Crystal record: Hf5Mn3 (P4/mmm)

This crystal was built from Ta5Mn3 (P4/mmm) by replacing Ta by Hf.

How was it computed?
VASP relaxed the cell in r2SCAN, with PBE PAW potentials (Mn_pv, Hf_pv), a 500 eV cutoff, Gaussian smearing of 0.1 eV. A copy was also relaxed with PBEsol (VASP), the machine-learned potential PET-OMat-S and vdW-DF3-opt1 (Quantum ESPRESSO).

Computing times, on virtual CPUs of a shared Intel Xeon server
Method | k-points | One run
r2SCAN (VASP) | 12×12×3 | not given
PBEsol (VASP) | 12×12×3 | not given
vdW-DF3-opt1 (Quantum ESPRESSO) | 12×12×3 | 7.4 min on 8 CPUs
PET-OMat-S | n/a | under 1 s on 1 CPU
One run is the wall time to compute the 8-atom cell from scratch, at fixed geometry with those k-points, plus any analysis of its bands, orbitals and charges, which differs between methods.

The properties listed below are for a state with no moment on Mn. The formation energy's elemental references include antiferromagnetic fcc Mn. vdW-DF3-opt1 is a nonlocal van der Waals functional of the third generation, whose exchange and kernel were fitted together to molecular dimers. The density of states is a broadened average over interpolated bands, and can be 20% or more from the value at the Fermi level itself. A review of the runs doubts the formation energy from r2SCAN (VASP), as a missing or small moment may come from starting with too little spin, or none.

What does the calculation predict?
Formation energy (eV/atom): r2SCAN gives 0.044, PBEsol gives −0.097, PET-OMat-S gives −0.101
Volume per atom (Å³): r2SCAN gives 17.23, PBEsol gives 16.65, PET-OMat-S gives 17.44, vdW-DF3-opt1 gives 16.76
Bulk modulus (GPa): PET-OMat-S gives 117
Density of states at E_F (states/eV per atom): r2SCAN gives 1.04, PBEsol gives 1.29, vdW-DF3-opt1 gives 1.29

It has no band gap in r2SCAN, and the states at the Fermi level are mainly Hf d and Mn d.

What is known of its stability?
At 0 K, PET-OMat-S finds no imaginary vibration in a supercell of 32 atoms. In r2SCAN it is unstable against its elements.

Where are the atoms?
data_Hf5Mn3
_symmetry_space_group_name_H-M 'P4/mmm'
_symmetry_Int_Tables_number 123
_cell_length_a 3.188
_cell_length_b 3.188
_cell_length_c 13.564
_cell_angle_alpha 90
_cell_angle_beta 90
_cell_angle_gamma 90
loop_
_atom_site_label
_atom_site_fract_x
_atom_site_fract_y
_atom_site_fract_z
Mn1 0 0 0.5
Mn2 0.5 0.5 0.1203
Hf1 0 0 0
Hf2 0 0 0.2237
Hf3 0.5 0.5 0.3892